Relaxed structures from a DFT study of β-Ga2O3 (C2/m) with Cl on 5.56% of the O sites (3.2×10²¹ cm⁻³); periodic array of neutral dopants, site beside 3 Ga (1 of them tetrahedral), at the undoped r2SCAN lattice

They can include metastable forms, forms that only their symmetry keeps from distorting, and reference structures, such as a clean host or a free molecule. Many lattices were held, and may come from another functional.

A doped cell (1 Cl, 12 Ga and 17 O atoms), relaxed in r2SCAN on the undoped crystal's lattice:
30
Lattice="-1.3886 0 5.6408 6.1282 4.5596 0.0024 -6.1282 4.5596 -0.0024" pbc="T T T"
O 2.075 3.04 0.193
O -4.118 4.547 0.394
O 2.011 6.092 0.397
Ga -2.17 7.599 1.044
Ga -2.241 1.509 1.066
Ga 0.469 3.04 1.074
Ga -2.241 4.571 1.066
O -0.352 1.465 1.363
O -0.352 4.614 1.363
O -0.292 7.599 1.39
Ga -5.441 4.55 1.716
Ga 0.687 6.089 1.718
O -2.606 3.04 2.189
O 3.601 4.56 2.205
O -2.528 6.08 2.202
Cl 1.474 3.04 3.129
O -4.927 4.534 3.469
O 1.201 6.106 3.472
Ga -2.136 3.04 3.941
Ga 4.051 4.573 3.991
Ga -2.077 6.066 3.989
O -1.066 1.547 4.271
O -1.066 4.533 4.271
O -1.09 7.599 4.284
Ga 0.808 7.599 4.626
Ga 0.803 4.69 4.689
Ga -5.325 5.949 4.686
O -3.418 3.04 5.317
O 2.7 4.574 5.291
O -3.429 6.065 5.289
